Relaxed structures: MgZnSe2

A uniaxial stress strained MgZnSe2 along [0001]. Positive strain is tensile. Indices refer to the conventional cell of the ordered crystal (R-3m). On the cubic axes of the simpler crystal in which Mg and Zn aren't told apart, [0001] is of the type <111>. The atoms and the rest of the lattice relaxed, so that the only stress is the imposed one.

MgZnSe2 (R-3m), -1.2% uniaxial strain along [0001], relaxed in PBEsol (Quantum ESPRESSO):
{"group": "R-3m", "cell": {"a": 3.804, "c": 18.364}, "sites": [["Mg", "3b", 0, 0, 0.5], ["Se", "6c", 0, 0, 0.2535], ["Zn", "3a", 0, 0, 0]]}

MgZnSe2 (R-3m), -1.2% uniaxial strain along [0001], relaxed in PBE (VASP):
{"group": "R-3m", "cell": {"a": 3.861, "c": 18.612}, "sites": [["Mg", "3b", 0, 0, 0.5], ["Se", "6c", 0, 0, 0.2526], ["Zn", "3a", 0, 0, 0]]}

MgZnSe2 (R-3m), -2.4% uniaxial strain along [0001], relaxed in PBEsol (Quantum ESPRESSO):
{"group": "R-3m", "cell": {"a": 3.816, "c": 18.141}, "sites": [["Mg", "3b", 0, 0, 0.5], ["Se", "6c", 0, 0, 0.2534], ["Zn", "3a", 0, 0, 0]]}

MgZnSe2 (R-3m), -2.4% uniaxial strain along [0001], relaxed in PBE (VASP):
{"group": "R-3m", "cell": {"a": 3.873, "c": 18.386}, "sites": [["Mg", "3b", 0, 0, 0.5], ["Se", "6c", 0, 0, 0.2525], ["Zn", "3a", 0, 0, 0]]}

MgZnSe2 (R-3m), -3.6% uniaxial strain along [0001], relaxed in PBEsol (Quantum ESPRESSO):
{"group": "R-3m", "cell": {"a": 3.827, "c": 17.918}, "sites": [["Mg", "3b", 0, 0, 0.5], ["Se", "6c", 0, 0, 0.2533], ["Zn", "3a", 0, 0, 0]]}

MgZnSe2 (R-3m), -3.6% uniaxial strain along [0001], relaxed in PBE (VASP):
{"group": "R-3m", "cell": {"a": 3.886, "c": 18.16}, "sites": [["Mg", "3b", 0, 0, 0.5], ["Se", "6c", 0, 0, 0.2524], ["Zn", "3a", 0, 0, 0]]}

MgZnSe2 (R-3m), -3.6% uniaxial strain along [0001], other dimensions held, relaxed in PBEsol (Quantum ESPRESSO):
{"group": "R-3m", "cell": {"a": 3.794, "c": 17.918}, "sites": [["Mg", "3b", 0, 0, 0.5], ["Se", "6c", 0, 0, 0.2532], ["Zn", "3a", 0, 0, 0]]}

MgZnSe2 (R-3m), -3.6% uniaxial strain along [0001], other dimensions held, relaxed in PBE (VASP):
{"group": "R-3m", "cell": {"a": 3.85, "c": 18.16}, "sites": [["Mg", "3b", 0, 0, 0.5], ["Se", "6c", 0, 0, 0.2524], ["Zn", "3a", 0, 0, 0]]}
